Relaxed structures from a DFT study of Cu on Si's site in GeSi (F-43m)

They can include metastable forms and reference structures, such as a clean host or a free molecule. Learned potentials proposed many of the starting structures, and made any amorphous part.

A periodic cell (CuGe27Si26, charge -3), relaxed in r2SCAN:
54
Lattice="-8.3202 0 8.3202 0 8.3202 8.3202 -8.3202 8.3202 0" pbc="T T T"
Ge -5.542 2.778 2.777
Ge -8.327 5.565 2.783
Ge -11.075 8.306 2.785
Si -6.888 6.974 4.127
Si -4.157 4.195 4.16
Si -9.698 9.754 4.153
Ge -2.768 2.777 5.54
Ge -5.579 5.566 5.534
Ge -8.329 8.306 5.527
Ge -8.308 2.76 5.588
Ge -13.852 8.308 5.566
Si -9.69 6.911 6.946
Si -4.146 6.943 6.914
Si -6.94 9.707 6.921
Si -12.474 9.755 6.932
Si -9.706 12.514 6.928
Si -6.863 4.136 6.958
Ge -11.055 2.762 8.331
Ge -8.306 5.494 8.331
Ge -13.857 5.565 8.312
Ge -11.107 8.306 8.309
Ge -5.544 8.318 8.318
Ge -8.323 11.099 8.317
Ge -11.083 13.886 8.346
Ge -16.537 8.4 8.424
Ge -13.898 11.017 8.363
Si -12.495 12.465 9.646
Si -6.931 6.923 9.708
Si -12.51 6.974 9.748
Si -9.716 9.707 9.702
Si -4.147 9.707 9.714
Cu -15.249 9.777 9.689
Si -6.933 12.501 9.707
Si -9.679 15.289 9.666
Si -9.681 4.138 9.773
Ge -13.977 8.414 10.979
Ge -16.584 11.01 11.042
Ge -11.103 5.566 11.06
Ge -8.32 8.317 11.097
Ge -11.123 11.086 11.087
Ge -13.872 13.821 11.086
Si -12.526 9.653 12.432
Si -9.723 6.942 12.495
Si -6.925 9.707 12.495
Si -15.314 12.46 12.457
Si -9.694 12.451 12.479
Si -12.486 15.233 12.474
Ge -13.874 11.085 13.834
Ge -11.097 8.375 13.863
Ge -11.089 13.839 13.87
Ge -16.608 13.885 13.874
Si -9.663 9.646 15.3
Si -12.483 12.453 15.263
Si -15.293 15.291 15.281

A periodic cell (CuGe27Si26, charge -1), relaxed in r2SCAN:
54
Lattice="-8.3202 0 8.3202 0 8.3202 8.3202 -8.3202 8.3202 0" pbc="T T T"
Ge -8.322 5.561 2.777
Ge -11.062 8.314 2.753
Si -6.882 6.94 4.132
Si -9.639 9.704 4.101
Si -4.159 4.15 4.156
Ge -5.551 5.551 5.531
Ge -8.297 8.31 5.526
Ge -11.093 11.078 5.543
Ge -8.33 2.759 5.572
Ge -13.884 8.312 5.571
Ge -8.319 13.867 5.554
Si -6.927 4.167 6.929
Si -4.144 6.928 6.915
Si -9.715 6.951 6.925
Si -6.922 9.707 6.923
Si -9.705 12.465 6.933
Si -12.54 9.706 6.993
Ge -11.058 2.757 8.309
Ge -13.86 5.562 8.316
Ge -8.33 5.559 8.307
Ge -11.117 8.314 8.339
Ge -5.536 8.312 8.313
Ge -8.312 11.082 8.326
Ge -11.081 13.868 8.32
Ge -5.633 2.828 8.402
Ge -16.558 8.391 8.387
Si -9.696 4.161 9.713
Si -6.93 6.93 9.707
Cu -15.258 9.709 9.694
Si -9.717 9.708 9.714
Si -4.145 9.707 9.699
Si -12.48 12.485 9.707
Si -6.931 12.49 9.706
Si -9.679 15.256 9.656
Si -12.51 6.946 9.756
Ge -8.22 2.824 11.017
Ge -13.955 8.405 11.016
Ge -11.106 5.55 11.083
Ge -8.326 8.313 11.1
Ge -11.118 11.079 11.109
Ge -5.55 11.082 11.086
Ge -13.846 13.887 11.111
Si -9.723 6.927 12.491
Si -12.51 9.637 12.451
Si -6.938 9.706 12.489
Si -15.247 12.489 12.485
Si -9.701 12.464 12.478
Si -12.461 15.276 12.494
Ge -13.846 11.081 13.846
Ge -11.093 8.356 13.863
Ge -11.09 13.856 13.869
Si -9.673 9.635 15.28
Si -12.476 12.464 15.262
Si -15.301 15.251 15.273

A periodic cell (CuGe27Si26, charge -1, atomic moments summing to 1.2 μB), relaxed in r2SCAN:
54
Lattice="-8.3202 0 8.3202 0 8.3202 8.3202 -8.3202 8.3202 0" pbc="T T T"
Ge -8.304 11.051 2.747
Ge -5.547 2.778 2.772
Ge -8.311 5.58 2.774
Si -6.892 6.969 4.143
Si -4.159 4.174 4.158
Si -9.703 9.696 4.162
Ge -2.769 2.787 5.547
Ge -5.558 5.555 5.541
Ge -8.312 8.307 5.548
Si -6.914 4.139 6.937
Si -9.696 6.919 6.941
Si -4.156 6.933 6.928
Si -12.474 9.696 6.931
Si -6.931 9.71 6.934
Si -9.699 12.492 6.938
Ge -8.298 0.102 8.334
Ge -8.315 5.517 8.323
Ge -13.865 5.58 8.325
Ge -11.088 8.309 8.325
Ge -5.546 8.313 8.321
Ge -13.891 11.051 8.329
Ge -8.311 11.099 8.325
Ge -11.086 13.877 8.329
Si -9.7 4.138 9.722
Si -6.932 6.921 9.707
Si -12.496 6.971 9.742
Cu -15.249 9.697 9.706
Si -9.701 9.711 9.706
Si -4.16 9.711 9.706
Si -12.487 12.451 9.694
Si -6.929 12.504 9.709
Si -9.685 15.291 9.685
Ge -11.099 5.556 11.08
Ge -8.317 8.313 11.093
Ge -13.896 8.418 11.066
Ge -11.093 11.085 11.102
Ge -13.868 13.839 11.09
Ge -11.097 16.632 11.093
Si -9.71 6.932 12.482
Si -12.476 9.677 12.48
Si -6.93 9.709 12.479
Si -15.265 12.452 12.471
Si -9.695 12.488 12.47
Si -12.48 15.234 12.475
Ge -11.093 8.328 13.865
Ge -13.855 11.083 13.863
Ge -8.323 11.09 13.866
Ge -16.627 13.875 13.869
Ge -11.088 13.855 13.87
Ge -13.862 16.629 13.86
Si -9.711 9.688 15.243
Si -12.488 12.486 15.263
Si -15.275 15.29 15.27
Ge -11.089 11.088 16.633

A periodic cell (CuGe27Si26, charge +1), relaxed in r2SCAN:
54
Lattice="-8.3202 0 8.3202 0 8.3202 8.3202 -8.3202 8.3202 0" pbc="T T T"
Ge -5.552 2.791 2.768
Ge -8.29 5.618 2.774
Ge -8.324 11.043 2.788
Si -4.16 4.163 4.161
Si -6.882 6.989 4.155
Si -9.713 9.645 4.192
Ge -2.773 8.297 5.548
Ge -2.763 2.811 5.556
Ge -11.083 5.563 5.556
Ge -5.543 5.556 5.554
Ge -8.295 8.312 5.583
Ge -5.519 11.102 5.585
Si -6.927 4.115 6.944
Si -4.162 6.926 6.948
Si -12.448 9.644 6.925
Si -9.681 6.909 6.959
Si -6.917 9.715 6.957
Si -9.685 12.481 6.955
Ge -8.359 0.171 8.269
Ge -8.303 5.513 8.337
Ge -13.87 5.618 8.345
Ge -11.057 8.314 8.346
Ge -5.545 8.313 8.337
Ge -13.856 11.041 8.311
Ge -8.294 11.106 8.345
Ge -2.799 11.11 8.314
Ge -11.079 13.883 8.326
Si -9.694 4.114 9.711
Si -6.924 6.909 9.716
Si -12.49 6.992 9.749
Cu -15.252 9.632 9.712
Si -9.681 9.716 9.722
Si -4.168 9.718 9.709
Si -12.477 12.427 9.728
Si -6.924 12.523 9.715
Si -9.677 15.313 9.7
Ge -11.093 5.56 11.098
Ge -8.303 8.313 11.095
Ge -2.793 8.321 11.092
Ge -13.839 8.486 11.131
Ge -11.052 11.102 11.121
Ge -13.864 13.835 11.096
Si -9.693 6.926 12.477
Si -12.428 9.723 12.53
Si -6.931 9.718 12.472
Si -15.237 12.43 12.486
Si -9.682 12.531 12.472
Si -12.484 15.229 12.475
Ge -5.547 8.319 13.844
Ge -8.327 11.108 13.843
Ge -8.314 5.561 13.876
Si -9.762 9.738 15.2
Si -12.489 12.531 15.276
Si -15.267 15.31 15.276

A periodic cell (CuGe27Si26, charge -2, atomic moments summing to 0.6 μB), relaxed in r2SCAN:
54
Lattice="-8.3202 0 8.3202 0 8.3202 8.3202 -8.3202 8.3202 0" pbc="T T T"
Ge -5.545 2.771 2.773
Ge -8.322 5.556 2.779
Ge -11.068 8.311 2.769
Si -6.89 6.954 4.131
Si -9.67 9.729 4.129
Si -4.159 4.176 4.158
Ge -2.773 2.771 5.544
Ge -5.564 5.558 5.534
Ge -8.312 8.309 5.527
Ge -8.316 2.76 5.577
Ge -13.868 8.309 5.568
Si -6.899 4.157 6.943
Si -9.704 6.934 6.934
Si -4.147 6.936 6.917
Si -6.932 9.709 6.923
Si -9.706 12.492 6.932
Si -12.509 9.729 6.965
Ge -11.059 2.76 8.32
Ge -8.319 5.532 8.318
Ge -13.857 5.557 8.313
Ge -11.112 8.31 8.325
Ge -5.54 8.317 8.315
Ge -8.319 11.092 8.319
Ge -11.083 13.878 8.333
Ge -16.561 8.38 8.392
Ge -13.931 11.089 8.387
Si -9.691 4.156 9.737
Si -6.929 6.93 9.707
Si -12.507 6.955 9.747
Cu -15.258 9.719 9.696
Si -9.715 9.709 9.706
Si -4.146 9.708 9.708
Si -12.487 12.479 9.679
Si -6.93 12.492 9.705
Si -9.681 15.268 9.667
Ge -13.951 8.395 11.011
Ge -16.565 11.087 11.028
Ge -11.103 5.559 11.074
Ge -8.321 8.318 11.096
Ge -11.119 11.082 11.096
Ge -13.858 13.857 11.098
Si -12.512 9.65 12.447
Si -9.718 6.937 12.49
Si -6.929 9.707 12.492
Si -15.278 12.48 12.471
Si -9.698 12.458 12.48
Si -12.472 15.256 12.485
Ge -13.863 11.084 13.839
Ge -11.094 8.359 13.863
Ge -11.088 13.847 13.869
Ge -16.624 13.876 13.874
Si -9.672 9.647 15.284
Si -12.477 12.458 15.259
Si -15.291 15.266 15.275

A periodic cell (CuGe27Si26, atomic moments summing to 0.6 μB), relaxed in r2SCAN:
54
Lattice="-8.3202 0 8.3202 0 8.3202 8.3202 -8.3202 8.3202 0" pbc="T T T"
Ge -8.302 5.575 2.777
Si -6.879 6.953 4.143
Si -9.673 9.671 4.146
Si -4.157 4.152 4.155
Ge -2.765 2.781 5.548
Ge -5.542 5.549 5.542
Ge -11.082 5.538 5.552
Ge -8.293 8.304 5.551
Si -6.925 4.142 6.934
Si -9.698 6.927 6.938
Si -4.149 6.925 6.931
Si -6.92 9.707 6.937
Si -9.692 12.473 6.941
Si -12.491 9.671 6.957
Ge -8.284 0.11 8.336
Ge -5.578 2.775 8.345
Ge -8.315 5.537 8.319
Ge -13.859 5.576 8.33
Ge -11.087 8.308 8.341
Ge -5.539 8.312 8.322
Ge -8.304 11.09 8.331
Ge -11.075 13.876 8.323
Si -9.693 4.138 9.709
Si -6.925 6.919 9.708
Si -12.496 6.958 9.749
Cu -15.244 9.681 9.708
Si -9.698 9.707 9.714
Si -4.15 9.706 9.702
Si -12.477 12.456 9.716
Si -6.925 12.494 9.709
Si -9.671 15.277 9.685
Ge -11.096 5.552 11.088
Ge -8.313 8.311 11.094
Ge -13.897 8.427 11.069
Ge -16.599 11.095 11.065
Ge -11.086 11.083 11.111
Ge -5.546 11.088 11.086
Ge -13.853 13.862 11.101
Ge -11.084 16.633 11.084
Si -9.704 6.924 12.482
Si -12.471 9.668 12.483
Si -6.931 9.705 12.48
Si -15.238 12.458 12.483
Si -9.689 12.483 12.475
Si -12.465 15.245 12.487
Ge -11.088 8.325 13.865
Ge -13.842 11.083 13.87
Ge -8.323 11.086 13.87
Ge -16.631 13.875 13.874
Ge -13.871 16.63 13.865
Si -9.705 9.674 15.246
Si -12.478 12.483 15.266
Si -15.272 15.273 15.276
Ge -11.081 11.085 16.631

A periodic cell (CuGe64Si63, charge -1), relaxed in r2SCAN:
128
Lattice="-11.0936 0 11.0936 0 11.0936 11.0936 -11.0936 11.0936 0" pbc="T T T"
Ge -13.828 11.088 2.744
Ge -11.088 8.341 2.772
Ge -5.55 8.312 2.771
Si -9.653 9.697 4.149
Si -12.387 12.477 4.076
Si -4.152 4.151 4.152
Si -6.934 6.921 4.159
Ge -11.093 5.548 5.55
Ge -5.546 5.535 5.545
Ge -13.863 8.324 5.546
Ge -8.32 8.307 5.55
Ge -2.776 8.324 5.548
Ge -16.634 11.095 5.549
Ge -11.065 11.082 5.519
Ge -13.828 13.859 5.509
Ge 0 5.552 5.553
Si -6.94 4.152 6.938
Si -9.701 6.933 6.936
Si -4.161 6.923 6.932
Si -12.475 9.72 6.921
Si -6.932 9.704 6.928
Si -15.253 12.48 6.934
Si -9.698 12.482 6.915
Si -12.475 15.243 6.929
Ge -11.108 2.765 8.344
Ge -13.865 5.545 8.323
Ge -8.323 5.554 8.315
Ge -16.642 8.323 8.324
Ge -11.092 8.329 8.31
Ge -5.543 8.324 8.319
Ge -13.871 11.095 8.32
Ge -8.319 11.095 8.315
Ge -11.086 13.856 8.315
Ge -13.87 16.626 8.319
Ge -11.094 19.395 8.317
Ge -16.68 13.86 8.356
Si -9.712 4.176 9.706
Si -6.931 6.931 9.704
Si -12.489 6.956 9.699
Si -15.272 9.721 9.716
Si -9.703 9.708 9.705
Si -4.151 9.704 9.705
Si -12.482 12.483 9.706
Si -6.927 12.48 9.702
Si -15.261 15.242 9.713
Si -9.707 15.249 9.704
Si -12.48 18.009 9.707
Si -18.116 12.475 9.792
Ge -13.834 2.761 11.083
Ge -16.635 5.547 11.095
Ge -5.545 5.548 11.095
Ge -11.108 5.569 11.078
Ge -19.417 8.341 11.098
Ge -13.879 8.33 11.095
Ge -8.319 8.319 11.094
Ge -22.131 11.14 11.128
Ge -16.676 11.087 11.124
Ge -11.094 11.094 11.093
Ge -5.538 11.095 11.093
Ge -13.874 13.855 11.101
Ge -8.317 13.864 11.093
Ge -11.086 16.633 11.103
Ge -13.863 19.402 11.095
Ge -8.429 2.832 11.186
Si -12.456 20.796 12.427
Si -12.462 4.165 12.479
Si -15.25 6.932 12.487
Si -9.706 6.929 12.48
Si -18.052 9.707 12.535
Si -12.483 9.709 12.484
Si -6.928 9.709 12.478
Cu -20.803 12.434 12.475
Si -15.274 12.482 12.49
Si -9.705 12.479 12.482
Si -4.139 12.481 12.472
Si -12.485 15.248 12.481
Si -6.927 15.249 12.482
Si -18.039 15.263 12.487
Si -15.256 18.024 12.477
Si -9.706 18.036 12.482
Ge -10.973 2.833 13.781
Ge -19.472 11.147 13.83
Ge -13.865 5.547 13.863
Ge -11.093 8.319 13.868
Ge -13.874 11.095 13.868
Ge -8.317 11.092 13.87
Ge -16.668 13.858 13.882
Ge -11.094 13.863 13.87
Ge -5.538 13.854 13.86
Ge -13.87 16.641 13.869
Ge -8.325 16.633 13.861
Ge -19.395 16.668 13.886
Ge -16.623 19.426 13.869
Si -18.04 12.424 15.246
Si -15.26 15.246 15.249
Si -12.474 18.031 15.248
Si -15.232 20.817 15.247
Si -12.483 6.931 15.256
Si -15.262 9.704 15.255
Si -9.709 9.708 15.258
Si -12.486 12.48 15.259
Si -6.93 12.482 15.256
Si -9.705 15.249 15.259
Si -20.789 15.274 15.259
Si -18.013 18.053 15.266
Ge -16.637 11.103 16.645
Ge -11.094 11.095 16.647
Ge -19.396 13.861 16.62
Ge -13.874 13.867 16.649
Ge -8.326 13.855 16.647
Ge -16.639 16.64 16.642
Ge -19.412 19.424 16.655
Si -12.482 9.703 18.034
Si -15.254 12.462 18.027
Si -9.715 12.481 18.046
Si -18.028 15.248 18.026
Si -12.475 15.248 18.032
Si -20.804 18.023 18.024
Si -15.252 18.027 18.029
Si -18.03 20.814 18.043
Ge -13.87 11.104 19.409
Ge -16.629 13.867 19.41
Ge -19.411 16.642 19.413
Ge -19.441 22.176 19.444
Si -12.466 12.422 20.809
Si -15.242 15.245 20.81
Si -18.031 18.032 20.809
Si -20.853 20.786 20.81

A periodic cell (CuGe64Si63, charge -2, atomic moments summing to 0.6 μB), relaxed in r2SCAN:
128
Lattice="-11.0936 0 11.0936 0 11.0936 11.0936 -11.0936 11.0936 0" pbc="T T T"
Ge -11.092 8.342 2.772
Ge -13.831 11.087 2.76
Si -9.659 9.714 4.141
Si -12.427 12.504 4.11
Si -4.154 4.16 4.157
Si -6.934 6.935 4.16
Ge -5.549 5.542 5.544
Ge -8.332 8.316 5.544
Ge -16.635 11.089 5.55
Ge -11.08 11.086 5.516
Ge -13.848 13.855 5.529
Ge -11.094 5.545 5.554
Si -6.936 4.16 6.939
Si -9.697 6.934 6.934
Si -4.161 6.934 6.932
Si -12.472 9.715 6.922
Si -6.932 9.706 6.923
Si -15.252 12.483 6.934
Si -9.705 12.481 6.912
Si -12.478 15.252 6.929
Ge -13.863 5.539 8.324
Ge -8.332 5.547 8.318
Ge -11.094 8.318 8.313
Ge -5.548 8.325 8.321
Ge -13.869 11.088 8.319
Ge -8.322 11.094 8.311
Ge -16.659 13.856 8.338
Ge -11.089 13.858 8.314
Ge -13.867 16.634 8.32
Ge -11.084 19.406 8.322
Ge -11.095 2.761 8.354
Ge -19.426 11.086 8.353
Si -9.682 4.155 9.72
Si -12.477 6.935 9.71
Si -6.932 6.928 9.703
Si -15.267 9.716 9.716
Si -9.704 9.705 9.703
Si -4.15 9.706 9.705
Si -12.482 12.481 9.704
Si -6.929 12.477 9.702
Si -15.258 15.251 9.709
Si -9.708 15.253 9.704
Si -12.481 18.025 9.706
Si -18.079 12.504 9.758
Ge -13.83 2.76 11.092
Ge -16.633 5.545 11.092
Ge -11.097 5.535 11.089
Ge -19.415 8.343 11.095
Ge -13.874 8.319 11.092
Ge -8.321 8.313 11.095
Ge -22.124 11.141 11.148
Ge -16.674 11.087 11.108
Ge -11.094 11.09 11.093
Ge -5.539 11.093 11.096
Ge -13.873 13.858 11.098
Ge -8.317 13.864 11.092
Ge -16.638 16.64 11.102
Ge -11.089 16.641 11.098
Ge -13.863 19.408 11.103
Ge -19.494 13.865 11.175
Si -12.459 20.807 12.431
Si -12.462 4.152 12.506
Si -15.253 6.934 12.49
Si -9.706 6.92 12.48
Si -18.051 9.717 12.53
Si -12.484 9.704 12.482
Si -6.929 9.704 12.479
Cu -20.804 12.458 12.475
Si -15.275 12.48 12.482
Si -9.706 12.48 12.481
Si -4.139 12.479 12.479
Si -18.04 15.251 12.458
Si -12.483 15.253 12.479
Si -6.929 15.252 12.482
Si -15.254 18.027 12.472
Si -9.706 18.041 12.48
Ge -19.48 11.148 13.808
Ge -22.099 13.863 13.791
Ge -13.868 5.546 13.855
Ge -16.645 8.317 13.856
Ge -11.092 8.313 13.865
Ge -13.876 11.094 13.864
Ge -8.318 11.089 13.869
Ge -16.673 13.857 13.871
Ge -11.095 13.864 13.87
Ge -5.54 13.858 13.863
Ge -19.407 16.633 13.874
Ge -13.872 16.639 13.869
Ge -8.324 16.639 13.863
Ge -16.63 19.413 13.87
Si -18.051 12.425 15.231
Si -15.263 15.24 15.245
Si -20.823 15.253 15.244
Si -12.472 18.03 15.246
Si -15.238 20.81 15.246
Si -12.483 6.928 15.255
Si -15.264 9.706 15.255
Si -9.708 9.704 15.258
Si -12.485 12.477 15.258
Si -6.931 12.48 15.256
Si -9.705 15.253 15.258
Si -18.026 18.03 15.254
Ge -13.865 8.325 16.638
Ge -16.643 11.108 16.637
Ge -11.091 11.093 16.648
Ge -19.409 13.858 16.609
Ge -13.873 13.864 16.649
Ge -8.323 13.858 16.647
Ge -22.179 16.641 16.644
Ge -16.641 16.633 16.64
Ge -19.41 19.412 16.65
Ge -13.865 19.41 16.639
Si -12.482 9.706 18.037
Si -15.254 12.46 18.026
Si -9.708 12.479 18.047
Si -18.034 15.24 18.019
Si -12.469 15.239 18.039
Si -20.81 18.026 18.026
Si -15.252 18.021 18.029
Si -18.033 20.81 18.04
Ge -13.866 11.109 19.415
Ge -16.631 13.864 19.409
Ge -19.411 16.639 19.409
Ge -16.642 19.41 19.416
Si -12.457 12.422 20.822
Si -15.24 15.238 20.812
Si -18.034 18.029 20.809
Si -20.849 20.803 20.816

A periodic cell (CuGe64Si63, atomic moments summing to 0.6 μB), relaxed in r2SCAN:
128
Lattice="-11.0936 0 11.0936 0 11.0936 11.0936 -11.0936 11.0936 0" pbc="T T T"
Ge -2.771 5.541 2.773
Ge -5.549 8.322 2.774
Ge -11.079 8.354 2.77
Si -12.436 12.457 4.124
Si -4.157 4.151 4.157
Si -6.934 6.932 4.16
Si -9.662 9.722 4.152
Ge -5.545 0.003 5.546
Ge -5.547 5.545 5.545
Ge -11.091 5.555 5.544
Ge -13.863 8.324 5.546
Ge -8.319 8.319 5.55
Ge -2.774 8.319 5.547
Ge -11.073 11.084 5.543
Ge -13.848 13.867 5.531
Ge -11.09 16.633 5.547
Ge -5.528 11.095 5.566
Si -6.935 4.153 6.935
Si -9.7 6.93 6.936
Si -4.158 6.923 6.935
Si -12.476 9.707 6.933
Si -6.93 9.704 6.933
Si -15.25 12.466 6.937
Si -9.698 12.479 6.933
Si -12.474 15.243 6.935
Ge -5.562 2.775 8.338
Ge -13.865 5.548 8.322
Ge -8.319 5.545 8.319
Ge -16.642 8.323 8.323
Ge -11.09 8.319 8.316
Ge -5.545 8.318 8.32
Ge -13.862 11.094 8.328
Ge -8.318 11.089 8.324
Ge -11.084 13.862 8.323
Ge -13.862 16.638 8.324
Ge -8.32 16.648 8.326
Si -9.715 4.149 9.71
Si -12.482 6.94 9.706
Si -6.929 6.92 9.707
Si -15.258 9.707 9.713
Si -9.705 9.701 9.71
Si -4.156 9.704 9.706
Si -18.066 12.457 9.745
Si -12.477 12.484 9.711
Si -6.931 12.479 9.707
Si -15.252 15.244 9.713
Si -9.705 15.255 9.71
Si -12.477 18.027 9.71
Ge -11.09 0.1 11.081
Ge -8.383 2.77 11.128
Ge -16.643 5.555 11.096
Ge -11.099 5.552 11.087
Ge -13.872 8.32 11.097
Ge -8.316 8.312 11.092
Ge -19.419 8.355 11.107
Ge -16.648 11.087 11.115
Ge -11.092 11.091 11.095
Ge -5.546 11.09 11.094
Ge -13.865 13.861 11.103
Ge -8.318 13.867 11.096
Ge -16.643 16.63 11.097
Ge -11.089 16.643 11.099
Ge -13.857 19.422 11.095
Si -12.466 4.142 12.473
Si -15.251 6.93 12.486
Si -9.707 6.926 12.48
Si -18.045 9.73 12.525
Si -12.478 9.701 12.482
Si -6.933 9.701 12.48
Cu -20.792 12.404 12.486
Si -15.256 12.479 12.49
Si -9.704 12.478 12.482
Si -4.155 12.48 12.473
Si -18.048 15.225 12.492
Si -12.478 15.255 12.482
Si -6.931 15.255 12.482
Si -15.253 18.024 12.48
Si -9.706 18.039 12.481
Si -12.451 20.83 12.452
Ge -22.137 13.864 13.818
Ge -11.095 8.312 13.87
Ge -13.864 11.089 13.869
Ge -8.318 11.09 13.869
Ge -2.764 11.09 13.852
Ge -19.421 11.182 13.876
Ge -16.643 13.858 13.884
Ge -11.091 13.867 13.869
Ge -5.544 13.861 13.863
Ge -19.407 16.646 13.874
Ge -13.862 16.647 13.867
Ge -8.323 16.642 13.864
Ge -16.633 19.415 13.867
Si -20.787 15.232 15.244
Si -12.47 18.041 15.245
Si -12.48 6.92 15.257
Si -15.255 9.703 15.256
Si -9.707 9.701 15.254
Si -18.003 12.449 15.281
Si -12.481 12.48 15.255
Si -6.934 12.483 15.253
Si -15.252 15.257 15.253
Si -9.705 15.255 15.255
Si -18.022 18.033 15.257
Si -15.248 20.802 15.252
Ge -11.094 11.09 16.639
Ge -19.395 13.86 16.643
Ge -13.87 13.867 16.642
Ge -8.324 13.862 16.642
Ge -16.638 16.643 16.642
Ge -19.414 19.413 16.646
Si -12.481 9.704 18.029
Si -15.254 12.475 18.027
Si -9.715 12.481 18.029
Si -18.025 15.258 18.033
Si -12.481 15.258 18.02
Si -20.801 18.024 18.027
Si -15.251 18.028 18.029
Si -18.027 20.8 18.029
Ge -13.886 11.095 19.393
Ge -8.333 11.088 19.416
Ge -16.637 13.867 19.413
Ge -11.109 13.867 19.411
Ge -22.185 19.418 19.418
Si -12.507 12.461 20.77
Si -15.257 15.257 20.802
Si -18.035 18.042 20.811
Si -20.828 20.823 20.818
Ge -13.866 13.865 22.174

A periodic cell (CuGe27Si26, charge +1), relaxed in HSE06:
54
Lattice="-8.3202 0 8.3202 0 8.3202 8.3202 -8.3202 8.3202 0" pbc="T T T"
Ge -5.55 2.785 2.768
Ge -0.039 2.785 2.819
Ge -8.286 5.609 2.776
Ge -2.77 5.553 2.786
Si -4.158 4.161 4.161
Si -6.882 6.98 4.163
Si -9.704 9.626 4.183
Ge -2.764 2.802 5.555
Ge -5.532 5.55 5.554
Ge -11.084 5.558 5.555
Ge -0.002 5.554 5.557
Ge -8.288 8.303 5.584
Ge -2.768 8.296 5.551
Ge -5.515 11.096 5.588
Si -6.949 4.139 6.927
Si -4.159 6.931 6.947
Si -12.459 9.627 6.932
Si -9.69 6.922 6.953
Si -6.918 9.719 6.956
Si -9.687 12.477 6.953
Ge -5.511 2.785 8.271
Ge -8.307 5.528 8.331
Ge -13.869 5.609 8.35
Ge -5.543 8.312 8.335
Ge -8.296 11.102 8.344
Ge -2.802 11.104 8.309
Ge -11.078 13.877 8.318
Ge -11.06 8.307 8.353
Si -9.705 4.135 9.688
Si -6.925 6.919 9.715
Cu -15.245 9.602 9.715
Si -9.684 9.72 9.721
Si -4.166 9.719 9.71
Si -12.472 12.444 9.745
Si -6.925 12.521 9.716
Si -9.676 15.305 9.704
Si -12.487 6.985 9.751
Ge -8.306 8.312 11.096
Ge -2.791 8.311 11.086
Ge -11.053 11.096 11.124
Ge -13.864 13.848 11.098
Ge -13.808 8.451 11.168
Si -9.694 6.931 12.48
Si -12.423 9.726 12.538
Si -6.93 9.719 12.472
Si -15.218 12.449 12.496
Si -9.683 12.534 12.468
Si -12.481 15.238 12.477
Ge -5.554 8.309 13.845
Ge -8.331 11.104 13.837
Si -9.763 9.746 15.196
Si -12.491 12.534 15.277
Si -15.263 15.299 15.274
Ge -8.385 8.459 16.559

A periodic cell (CuGe27Si26, charge -1), relaxed in HSE06:
54
Lattice="-8.3202 0 8.3202 0 8.3202 8.3202 -8.3202 8.3202 0" pbc="T T T"
Ge -2.781 5.547 2.768
Ge -8.319 5.551 2.775
Si -6.889 6.93 4.139
Si -9.635 9.692 4.095
Si -4.16 4.152 4.154
Ge -5.545 5.547 5.535
Ge -8.293 8.307 5.53
Ge -11.093 11.083 5.544
Ge -8.322 13.865 5.551
Si -6.944 4.18 6.921
Si -4.148 6.929 6.92
Si -9.718 6.956 6.922
Si -6.925 9.709 6.928
Si -9.704 12.468 6.934
Si -12.546 9.691 6.998
Ge -13.863 5.551 8.319
Ge -8.33 5.572 8.308
Ge -11.112 8.31 8.345
Ge -5.535 8.315 8.313
Ge -8.314 11.082 8.324
Ge -11.085 13.865 8.317
Ge -5.631 2.859 8.396
Ge -16.576 8.368 8.365
Si -9.703 4.172 9.695
Si -12.504 6.936 9.75
Si -6.929 6.941 9.707
Cu -15.258 9.693 9.697
Si -9.711 9.71 9.713
Si -4.148 9.709 9.7
Si -12.476 12.495 9.723
Si -6.932 12.484 9.706
Si -9.684 15.249 9.662
Ge -8.224 2.858 11.022
Ge -13.934 8.38 11.039
Ge -8.325 8.314 11.1
Ge -11.109 11.076 11.109
Ge -5.549 11.081 11.088
Ge -13.847 13.898 11.11
Ge -11.067 16.631 11.069
Si -9.719 6.93 12.488
Si -12.501 9.646 12.46
Si -6.937 9.709 12.486
Si -15.231 12.501 12.494
Si -9.702 12.47 12.479
Si -12.458 15.278 12.497
Ge -11.095 8.342 13.863
Ge -13.846 11.077 13.855
Ge -8.332 11.076 13.884
Ge -11.088 13.857 13.869
Ge -13.888 16.628 13.884
Si -9.683 9.642 15.27
Si -12.474 12.47 15.259
Si -15.293 15.242 15.267
Ge -11.067 11.074 16.626

A periodic cell (CuGe27Si26, charge -2, net moment 1 μB), relaxed in HSE06:
54
Lattice="-8.3202 0 8.3202 0 8.3202 8.3202 -8.3202 8.3202 0" pbc="T T T"
Ge -8.323 5.564 2.778
Ge -11.066 8.307 2.764
Si -6.883 6.951 4.136
Si -9.668 9.727 4.124
Si -4.157 4.174 4.159
Ge -5.561 5.554 5.538
Ge -8.31 8.306 5.524
Ge -11.092 11.085 5.545
Ge -8.324 2.758 5.581
Ge -13.872 8.306 5.569
Si -6.905 4.162 6.939
Si -9.706 6.94 6.932
Si -4.145 6.938 6.915
Si -6.929 9.711 6.918
Si -9.707 12.491 6.93
Si -12.513 9.727 6.968
Ge -11.055 2.758 8.313
Ge -8.321 5.536 8.316
Ge -13.859 5.563 8.315
Ge -11.113 8.307 8.328
Ge -5.538 8.317 8.314
Ge -8.317 11.089 8.32
Ge -11.088 13.871 8.33
Ge -5.606 2.785 8.383
Ge -16.564 8.37 8.386
Si -9.694 4.16 9.732
Si -6.93 6.934 9.707
Cu -15.258 9.719 9.698
Si -9.718 9.711 9.709
Si -4.142 9.71 9.704
Si -12.485 12.484 9.687
Si -6.932 12.496 9.707
Si -9.684 15.266 9.656
Si -12.504 6.953 9.755
Ge -13.945 8.382 11.018
Ge -16.568 11.104 11.035
Ge -11.099 5.553 11.075
Ge -8.323 8.316 11.099
Ge -11.121 11.081 11.103
Ge -5.544 11.089 11.092
Ge -13.857 13.862 11.101
Si -12.512 9.642 12.446
Si -9.722 6.937 12.492
Si -6.932 9.711 12.493
Si -15.271 12.485 12.476
Si -9.695 12.463 12.476
Si -12.47 15.262 12.486
Ge -13.854 11.081 13.837
Ge -11.094 8.358 13.863
Ge -11.088 13.847 13.869
Ge -16.627 13.871 13.869
Si -9.672 9.637 15.284
Si -12.481 12.463 15.263
Si -15.299 15.264 15.271
